Relaxed structures: TiIr3O8

A uniaxial stress strained TiIr3O8 along [001]. Positive strain is tensile. Indices refer to the conventional cell of the ordered crystal (P2/m). On the tetragonal axes of the simpler crystal in which Ti and Ir aren't told apart, [001] is of the type <100>. The atoms and the rest of the lattice relaxed, so that the only stress is the imposed one.

TiIr3O8 (P2/m), +1% uniaxial strain along [001], relaxed in LDA (VASP):
{"group": "P2/m", "cell": {"a": 4.439, "b": 3.106, "c": 9.062, "beta": 90.02}, "sites": [["Ir", "1a", 0, 0, 0], ["Ir", "2n", 0.498, 0.5, 0.7517], ["O", "2m", 0.3034, 0, 0.3442], ["O", "2m", 0.3041, 0, 0.8461], ["O", "2n", 0.194, 0.5, 0.0948], ["O", "2n", 0.1947, 0.5, 0.5941], ["Ti", "1c", 0, 0, 0.5]]}

TiIr3O8 (P2/m), +2% uniaxial strain along [001], relaxed in LDA (VASP):
{"group": "P2/m", "cell": {"a": 4.402, "b": 3.104, "c": 9.152, "beta": 90.02}, "sites": [["Ir", "1a", 0, 0, 0], ["Ir", "2n", 0.4979, 0.5, 0.7517], ["O", "2m", 0.301, 0, 0.3432], ["O", "2m", 0.3016, 0, 0.8451], ["O", "2n", 0.1963, 0.5, 0.0939], ["O", "2n", 0.1973, 0.5, 0.593], ["Ti", "1c", 0, 0, 0.5]]}

TiIr3O8 (P2/m), +3% uniaxial strain along [001], relaxed in LDA (VASP):
{"group": "P2/m", "cell": {"a": 4.365, "b": 3.101, "c": 9.242, "beta": 90.03}, "sites": [["Ir", "1a", 0, 0, 0], ["Ir", "2n", 0.4977, 0.5, 0.7516], ["O", "2m", 0.2987, 0, 0.3423], ["O", "2m", 0.2992, 0, 0.8442], ["O", "2n", 0.1985, 0.5, 0.0931], ["O", "2n", 0.1997, 0.5, 0.592], ["Ti", "1c", 0, 0, 0.5]]}

TiIr3O8 (P2/m), +3% uniaxial strain along [001], other dimensions held, relaxed in LDA (VASP):
{"group": "P2/m", "cell": {"a": 4.476, "b": 3.108, "c": 9.242, "beta": 90.01}, "sites": [["Ir", "1a", 0, 0, 0], ["Ir", "2n", 0.4974, 0.5, 0.7521], ["O", "2m", 0.3023, 0, 0.8464], ["O", "2m", 0.3034, 0, 0.3436], ["O", "2n", 0.1956, 0.5, 0.5943], ["O", "2n", 0.1958, 0.5, 0.0946], ["Ti", "1c", 0, 0, 0.5]]}
